Relaxed structures: MgRh

In MgRh, a fraction x of the Rh atoms was replaced by Ag. Every composition used one cell of 4 atoms with 2 of these sites, and the atoms and the lattice relaxed.

MgRh (Pm-3m), relaxed in PBEsol (Quantum ESPRESSO):
{"group": "Pm-3m", "cell": {"a": 3.082}, "sites": [["Mg", "1a", 0, 0, 0], ["Rh", "1b", 0.5, 0.5, 0.5]]}

MgRh (Pm-3m), relaxed in LDA (VASP):
{"group": "Pm-3m", "cell": {"a": 3.052}, "sites": [["Mg", "1a", 0, 0, 0], ["Rh", "1b", 0.5, 0.5, 0.5]]}

MgRh (Pm-3m), relaxed in MS2 (GPAW):
{"group": "Pm-3m", "cell": {"a": 3.096}, "sites": [["Mg", "1a", 0, 0, 0], ["Rh", "1b", 0.5, 0.5, 0.5]]}

MgRh (Pm-3m), relaxed in BLYP (SIESTA):
{"group": "Pm-3m", "cell": {"a": 3.167}, "sites": [["Mg", "1a", 0, 0, 0], ["Rh", "1b", 0.5, 0.5, 0.5]]}

Mg2AgRh (Fm-3m), relaxed in PBEsol (Quantum ESPRESSO):
{"group": "Fm-3m", "cell": {"a": 6.334}, "sites": [["Ag", "4b", 0, 0, 0.5], ["Mg", "8c", 0.25, 0.25, 0.25], ["Rh", "4a", 0, 0, 0]]}

Mg2AgRh (Fm-3m), relaxed in LDA (VASP):
{"group": "Fm-3m", "cell": {"a": 6.262}, "sites": [["Ag", "4b", 0, 0, 0.5], ["Mg", "8c", 0.25, 0.25, 0.25], ["Rh", "4a", 0, 0, 0]]}

Mg2AgRh (Fm-3m), relaxed in MS2 (GPAW):
{"group": "Fm-3m", "cell": {"a": 6.356}, "sites": [["Ag", "4b", 0, 0, 0.5], ["Mg", "8c", 0.25, 0.25, 0.25], ["Rh", "4a", 0, 0, 0]]}

Mg2AgRh (Fm-3m), relaxed in BLYP (SIESTA):
{"group": "Fm-3m", "cell": {"a": 6.513}, "sites": [["Ag", "4b", 0, 0, 0.5], ["Mg", "8c", 0.25, 0.25, 0.25], ["Rh", "4a", 0, 0, 0]]}

MgAg (Pm-3m), relaxed in MS2 (GPAW):
{"group": "Pm-3m", "cell": {"a": 3.292}, "sites": [["Ag", "1b", 0.5, 0.5, 0.5], ["Mg", "1a", 0, 0, 0]]}

MgAg (Pm-3m), relaxed in BLYP (SIESTA):
{"group": "Pm-3m", "cell": {"a": 3.371}, "sites": [["Ag", "1b", 0.5, 0.5, 0.5], ["Mg", "1a", 0, 0, 0]]}
